Relaxed structures: TaWMo2P4

Superlattices of TaWMo2P4 and TaWMo2As4 were built with (010) interfaces. Each has n planes of P and then n of As, and n was varied. Indices refer to the conventional cell of the ordered crystal (Pmm2). Each stands free: its atoms and lattice relaxed, so the two kinds of layer share one in-plane lattice. The two pure crystals are given unstrained, in the same structure.

TaWMo2P4 (Pmm2), relaxed in r2SCAN (VASP):
{"group": "Pmm2", "cell": {"a": 3.25, "b": 6.443, "c": 5.645}, "sites": [["Mo", "1b", 0, 0.5, 0.0029], ["Mo", "1c", 0.5, 0, 0.4994], ["P", "2g", 0, 0.2526, 0.3363], ["P", "2h", 0.5, 0.2545, 0.8304], ["Ta", "1a", 0, 0, 0.0007], ["W", "1d", 0.5, 0.5, 0.497]]}

TaWMo2P4 (Pmm2), relaxed in PBE (VASP):
{"group": "Pmm2", "cell": {"a": 3.256, "b": 6.476, "c": 5.655}, "sites": [["Mo", "1b", 0, 0.5, 0.0029], ["Mo", "1c", 0.5, 0, 0.4998], ["P", "2g", 0, 0.2522, 0.336], ["P", "2h", 0.5, 0.2547, 0.8306], ["Ta", "1a", 0, 0, 0.0003], ["W", "1d", 0.5, 0.5, 0.497]]}

TaWMo2As2P2 (Pm), 1 + 1 superlattice, relaxed in PBE (VASP):
{"group": "Pm", "cell": {"a": 5.733, "b": 3.301, "c": 6.667, "beta": 90.01}, "sites": [["As", "1a", 0.6644, 0, 0.2515], ["As", "1b", 0.169, 0.5, 0.2553], ["Mo", "1a", 0.9966, 0, 0.5124], ["Mo", "1b", 0.4999, 0.5, 0.9857], ["P", "1a", 0.6642, 0, 0.7476], ["P", "1b", 0.1693, 0.5, 0.7463], ["Ta", "1a", 0, 0, 0.9891], ["W", "1b", 0.5033, 0.5, 0.5121]]}

TaWMo2As2P2 (Pmm2), 2 + 2 superlattice, relaxed in PBE (VASP):
{"group": "Pmm2", "cell": {"a": 3.306, "b": 13.323, "c": 5.731}, "sites": [["As", "2g", 0, 0.3713, 0.3354], ["As", "2h", 0.5, 0.3728, 0.8316], ["Mo", "1a", 0, 0, 0.0021], ["Mo", "1b", 0, 0.5, 0.0035], ["Mo", "2h", 0.5, 0.239, 0.5002], ["P", "2g", 0, 0.1193, 0.3358], ["P", "2h", 0.5, 0.1185, 0.8303], ["Ta", "2g", 0, 0.2398, 0], ["W", "1c", 0.5, 0, 0.4974], ["W", "1d", 0.5, 0.5, 0.497]]}

TaWMo2As4 (Pmm2), relaxed in r2SCAN (VASP):
{"group": "Pmm2", "cell": {"a": 3.357, "b": 6.735, "c": 5.833}, "sites": [["As", "2g", 0, 0.252, 0.3356], ["As", "2h", 0.5, 0.2541, 0.8309], ["Mo", "1b", 0, 0.5, 0.0034], ["Mo", "1c", 0.5, 0, 0.5], ["Ta", "1a", 0, 0, 0.0004], ["W", "1d", 0.5, 0.5, 0.4967]]}

TaWMo2As4 (Pmm2), relaxed in PBE (VASP):
{"group": "Pmm2", "cell": {"a": 3.368, "b": 6.79, "c": 5.849}, "sites": [["As", "2g", 0, 0.2515, 0.3354], ["As", "2h", 0.5, 0.2544, 0.8312], ["Mo", "1b", 0, 0.5, 0.0036], ["Mo", "1c", 0.5, 0, 0.5005], ["Ta", "1a", 0, 0, 0.9997], ["W", "1d", 0.5, 0.5, 0.4965]]}
